Relaxed structures: LaCu10In

In LaCu10In, one Cu atom in 20 (site 3 of 5) was replaced by Pd or Pt. All runs used one cell of 24 atoms, in which the atoms and the lattice relaxed.

LaCu10In (Pmmm), relaxed in r2SCAN+rVV10:
{"group": "Pmmm", "cell": {"a": 4.081, "b": 4.94, "c": 8.59}, "sites": [["Cu", "1d", 0.5, 0, 0.5], ["Cu", "1f", 0.5, 0.5, 0], ["Cu", "2q", 0, 0, 0.347], ["Cu", "2r", 0, 0.5, 0.1881], ["Cu", "4v", 0.5, 0.2503, 0.2548], ["In", "1g", 0, 0.5, 0.5], ["La", "1a", 0, 0, 0]]}

Pd substituting for Cu (site 3 of 5) in LaCu10In (Pmmm), 1 in 20, relaxed in r2SCAN:
{"group": "Fmm2", "cell": {"a": 8.284, "b": 9.933, "c": 17.289}, "sites": [["Cu", "4a", 0, 0, 0.3276], ["Cu", "4a", 0, 0, 0.6737], ["Cu", "4a", 0, 0, 0.8282], ["Cu", "8b", 0.25, 0.25, 0.4996], ["Cu", "8c", 0, 0.2484, 0.0941], ["Cu", "8c", 0, 0.2495, 0.905], ["Cu", "8d", 0.2445, 0, 0.7511], ["Cu", "16e", 0.2432, 0.1261, 0.6263], ["Cu", "16e", 0.2497, 0.1251, 0.3732], ["In", "8c", 0, 0.249, 0.7503], ["La", "4a", 0, 0, 0.0012], ["La", "4a", 0, 0, 0.4995], ["Pd", "4a", 0, 0, 0.1716]]}

Pd substituting for Cu (site 3 of 5) in LaCu10In (Pmmm), 1 in 20, relaxed in PBEsol:
{"group": "Fmm2", "cell": {"a": 8.226, "b": 9.885, "c": 17.15}, "sites": [["Cu", "4a", 0, 0, 0.328], ["Cu", "4a", 0, 0, 0.6732], ["Cu", "4a", 0, 0, 0.8288], ["Cu", "8b", 0.25, 0.25, 0.4996], ["Cu", "8c", 0, 0.248, 0.0928], ["Cu", "8c", 0, 0.2496, 0.9064], ["Cu", "8d", 0.2447, 0, 0.7511], ["Cu", "16e", 0.2432, 0.126, 0.626], ["Cu", "16e", 0.2496, 0.125, 0.3735], ["In", "8c", 0, 0.2493, 0.7502], ["La", "4a", 0, 0, 0.0011], ["La", "4a", 0, 0, 0.4996], ["Pd", "4a", 0, 0, 0.171]]}

Pd substituting for Cu (site 3 of 5) in LaCu10In (Pmmm), 1 in 20, relaxed in r2SCAN+rVV10:
{"group": "Fmm2", "cell": {"a": 8.247, "b": 9.885, "c": 17.2}, "sites": [["Cu", "4a", 0, 0, 0.3277], ["Cu", "4a", 0, 0, 0.6735], ["Cu", "4a", 0, 0, 0.8284], ["Cu", "8b", 0.25, 0.25, 0.4996], ["Cu", "8c", 0, 0.2483, 0.0937], ["Cu", "8c", 0, 0.2495, 0.9055], ["Cu", "8d", 0.2444, 0, 0.7511], ["Cu", "16e", 0.2431, 0.1263, 0.6265], ["Cu", "16e", 0.2496, 0.1252, 0.3731], ["In", "8c", 0, 0.2489, 0.7503], ["La", "4a", 0, 0, 0.001], ["La", "4a", 0, 0, 0.4994], ["Pd", "4a", 0, 0, 0.1715]]}

Pt substituting for Cu (site 3 of 5) in LaCu10In (Pmmm), 1 in 20, relaxed in r2SCAN:
{"group": "Fmm2", "cell": {"a": 8.29, "b": 9.915, "c": 17.352}, "sites": [["Cu", "4a", 0, 0, 0.3277], ["Cu", "4a", 0, 0, 0.6732], ["Cu", "4a", 0, 0, 0.8281], ["Cu", "8b", 0.25, 0.25, 0.4994], ["Cu", "8c", 0, 0.2493, 0.095], ["Cu", "8c", 0, 0.25, 0.4047], ["Cu", "8d", 0.2439, 0, 0.7513], ["Cu", "16e", 0.244, 0.1258, 0.6257], ["Cu", "16e", 0.2498, 0.1249, 0.3734], ["In", "8c", 0, 0.2471, 0.7506], ["La", "4a", 0, 0, 0.0012], ["La", "4a", 0, 0, 0.4995], ["Pt", "4a", 0, 0, 0.1719]]}

Pt substituting for Cu (site 3 of 5) in LaCu10In (Pmmm), 1 in 20, relaxed in PBEsol:
{"group": "Fmm2", "cell": {"a": 8.231, "b": 9.875, "c": 17.204}, "sites": [["Cu", "4a", 0, 0, 0.3281], ["Cu", "4a", 0, 0, 0.6728], ["Cu", "4a", 0, 0, 0.8287], ["Cu", "8b", 0.25, 0.25, 0.4994], ["Cu", "8c", 0, 0.2487, 0.0935], ["Cu", "8c", 0, 0.25, 0.9062], ["Cu", "8d", 0.2441, 0, 0.7513], ["Cu", "16e", 0.2437, 0.1258, 0.6255], ["Cu", "16e", 0.2497, 0.1249, 0.3736], ["In", "8c", 0, 0.2474, 0.7506], ["La", "4a", 0, 0, 0.001], ["La", "4a", 0, 0, 0.4996], ["Pt", "4a", 0, 0, 0.1712]]}

Pt substituting for Cu (site 3 of 5) in LaCu10In (Pmmm), 1 in 20, relaxed in r2SCAN+rVV10:
{"group": "Fmm2", "cell": {"a": 8.252, "b": 9.872, "c": 17.257}, "sites": [["Cu", "4a", 0, 0, 0.3278], ["Cu", "4a", 0, 0, 0.6731], ["Cu", "4a", 0, 0, 0.8283], ["Cu", "8b", 0.25, 0.25, 0.4994], ["Cu", "8c", 0, 0.249, 0.0945], ["Cu", "8c", 0, 0.25, 0.9052], ["Cu", "8d", 0.2437, 0, 0.7513], ["Cu", "16e", 0.2438, 0.1259, 0.6259], ["Cu", "16e", 0.2497, 0.1251, 0.3732], ["In", "8c", 0, 0.247, 0.7507], ["La", "4a", 0, 0, 0.0009], ["La", "4a", 0, 0, 0.4994], ["Pt", "4a", 0, 0, 0.1718]]}
